Relaxed structures: VRh3

In VRh3, every Rh atom was replaced by Ru or Au. Each began in the structure of VRh3, and the atoms and the lattice relaxed within its symmetry.

VRh3 (Pm-3m), relaxed in LDA (GPAW):
{"group": "Pm-3m", "cell": {"a": 3.733}, "sites": [["Rh", "3c", 0, 0.5, 0.5], ["V", "1a", 0, 0, 0]]}

VRh3 (Pm-3m), relaxed in TPSS (VASP):
{"group": "Pm-3m", "cell": {"a": 3.777}, "sites": [["Rh", "3c", 0, 0.5, 0.5], ["V", "1a", 0, 0, 0]]}

VRh3 (Pm-3m), relaxed in OFR2 (VASP):
{"group": "Pm-3m", "cell": {"a": 3.762}, "sites": [["Rh", "3c", 0, 0.5, 0.5], ["V", "1a", 0, 0, 0]]}

VRh3 (Pm-3m), relaxed in HSE06 (our DFT code):
{"group": "Pm-3m", "cell": {"a": 3.752}, "sites": [["Rh", "3c", 0, 0.5, 0.5], ["V", "1a", 0, 0, 0]]}

VRh3 (Pm-3m), relaxed in vdW-DF-C09 (SIESTA):
{"group": "Pm-3m", "cell": {"a": 3.766}, "sites": [["Rh", "3c", 0, 0.5, 0.5], ["V", "1a", 0, 0, 0]]}

VRu3 (Pm-3m), relaxed in TPSS (VASP):
{"group": "Pm-3m", "cell": {"a": 3.777}, "sites": [["Ru", "3c", 0, 0.5, 0.5], ["V", "1a", 0, 0, 0]]}

VRu3 (Pm-3m), relaxed in OFR2 (VASP):
{"group": "Pm-3m", "cell": {"a": 3.766}, "sites": [["Ru", "3c", 0, 0.5, 0.5], ["V", "1a", 0, 0, 0]]}

VRu3 (Pm-3m), relaxed in vdW-DF-C09 (SIESTA):
{"group": "Pm-3m", "cell": {"a": 3.767}, "sites": [["Ru", "3c", 0, 0.5, 0.5], ["V", "1a", 0, 0, 0]]}

VAu3 (Pm-3m), spin-polarized, relaxed in LDA (GPAW):
{"group": "Pm-3m", "cell": {"a": 4.029}, "sites": [["Au", "3c", 0, 0.5, 0.5], ["V", "1a", 0, 0, 0]]}

VAu3 (Pm-3m), spin-polarized, relaxed in TPSS (VASP):
{"group": "Pm-3m", "cell": {"a": 4.085}, "sites": [["Au", "3c", 0, 0.5, 0.5], ["V", "1a", 0, 0, 0]]}

VAu3 (Pm-3m), spin-polarized, relaxed in OFR2 (VASP):
{"group": "Pm-3m", "cell": {"a": 4.059}, "sites": [["Au", "3c", 0, 0.5, 0.5], ["V", "1a", 0, 0, 0]]}

VAu3 (Pm-3m), held on the lattice of VRh3, spin-polarized, relaxed in r2SCAN (our DFT code):
{"group": "Pm-3m", "cell": {"a": 3.774}, "sites": [["Au", "3c", 0, 0.5, 0.5], ["V", "1a", 0, 0, 0]]}

VAu3 (Pm-3m), held on the lattice of VRh3, spin-polarized, relaxed in PBEsol (VASP):
{"group": "Pm-3m", "cell": {"a": 3.756}, "sites": [["Au", "3c", 0, 0.5, 0.5], ["V", "1a", 0, 0, 0]]}

VAu3 (Pm-3m), held on the lattice of VRh3, spin-polarized, relaxed in TPSS (VASP):
{"group": "Pm-3m", "cell": {"a": 3.777}, "sites": [["Au", "3c", 0, 0.5, 0.5], ["V", "1a", 0, 0, 0]]}

VAu3 (Pm-3m), held on the lattice of VRh3, spin-polarized, relaxed in OFR2 (VASP):
{"group": "Pm-3m", "cell": {"a": 3.762}, "sites": [["Au", "3c", 0, 0.5, 0.5], ["V", "1a", 0, 0, 0]]}

VAu3 (Pm-3m), held on the lattice of VRh3, spin-polarized, relaxed in HSE06 (our DFT code):
{"group": "Pm-3m", "cell": {"a": 3.752}, "sites": [["Au", "3c", 0, 0.5, 0.5], ["V", "1a", 0, 0, 0]]}

VAu3 (Pm-3m), held on the lattice of VRh3, spin-polarized, relaxed in vdW-DF-C09 (SIESTA):
{"group": "Pm-3m", "cell": {"a": 3.766}, "sites": [["Au", "3c", 0, 0.5, 0.5], ["V", "1a", 0, 0, 0]]}
